TiMnRuAl (F-43m)

The starting structure is a calculated one from the Open Quantum Materials Database.

How was it computed?
PBEsol: plane-wave DFT (our DFT code), gave the structure
HSE06: hybrid DFT (our DFT code), at the PBEsol geometry
PET-OMat-S: machine-learned potential, relaxed for itself

Computing times, on virtual CPUs of a shared AMD EPYC server
Method | k-points | One run
PBEsol (our DFT code) | 10×10×10 | 23 s on 1 CPU
r2SCAN (GPAW) | 10×10×10 | not given
MS-B86bl (VASP) | 10×10×10 | not given
HSE06 (our DFT code) | 10×10×10 | 50 s on 8 CPUs
PET-OMat-S | n/a | under 1 s on 1 CPU
PBEsol+DMFT (w2dynamics) | 10×10×10 | not given
One run is the wall time to compute the 4-atom cell from scratch, at fixed geometry with those k-points, plus any analysis of its bands, orbitals and charges, which differs between methods. DMFT's k-points and times are for primitive cells, which can have fewer atoms, and one run covers its bands and all the iterations of its loop.

The formation energy's elemental references include antiferromagnetic fcc Mn. HSE06 tends to make a metal's bands too wide and its moments too large, so a GGA is often nearer to measurement. The density of states is a broadened average over interpolated bands, and can be 20% or more from the value at the Fermi level itself. Bulk TiMnRuAl was computed with parallel spins. At its relaxed geometry under PBEsol, the lower of two antiparallel starts ends about 20 meV per magnetic atom higher, and no other order was tried.

What does the calculation predict?
Formation energy (eV/atom): PBEsol gives −0.513, PET-OMat-S gives −0.541
Spin moment per atom (μB): PBEsol gives 0.48, HSE06 gives 0.95
Volume per atom (Å³): PBEsol gives 13.32, PET-OMat-S gives 13.73
Bulk modulus (GPa): PBEsol gives 194, PET-OMat-S gives 178
Density of states at E_F (states/eV per atom): PBEsol gives 1.01, HSE06 gives 0.41
Shear modulus (GPa): PBEsol gives 89, PET-OMat-S gives 90

It has no band gap in PBEsol, and the states at the Fermi level are mainly Mn d. It has none in HSE06 either. Dynamical mean-field theory (PBEsol+DMFT in w2dynamics; U = 6 eV and J = 0.76 eV on Mn d; U = 4.7 eV and J = 0.62 eV on Ru d) describes the paramagnet at 600 K. Such results depend on U and J. The paramagnet is a metal whose carriers scatter strongly off the large moments of Mn, so no mass enhancement is given. It has unscreened d moments of up to 2.0 μB.

What is known of its stability?
At 0 K, PBEsol finds no imaginary vibration at the zone centre.

Where are the atoms?
data_TiMnRuAl
_symmetry_space_group_name_H-M 'F-43m'
_symmetry_Int_Tables_number 216
_cell_length_a 5.973
_cell_length_b 5.973
_cell_length_c 5.973
_cell_angle_alpha 90
_cell_angle_beta 90
_cell_angle_gamma 90
loop_
_atom_site_label
_atom_site_fract_x
_atom_site_fract_y
_atom_site_fract_z
Al1 0 0 0.5
Ti1 0 0 0
Mn1 0.25 0.25 0.25
Ru1 0.25 0.25 0.75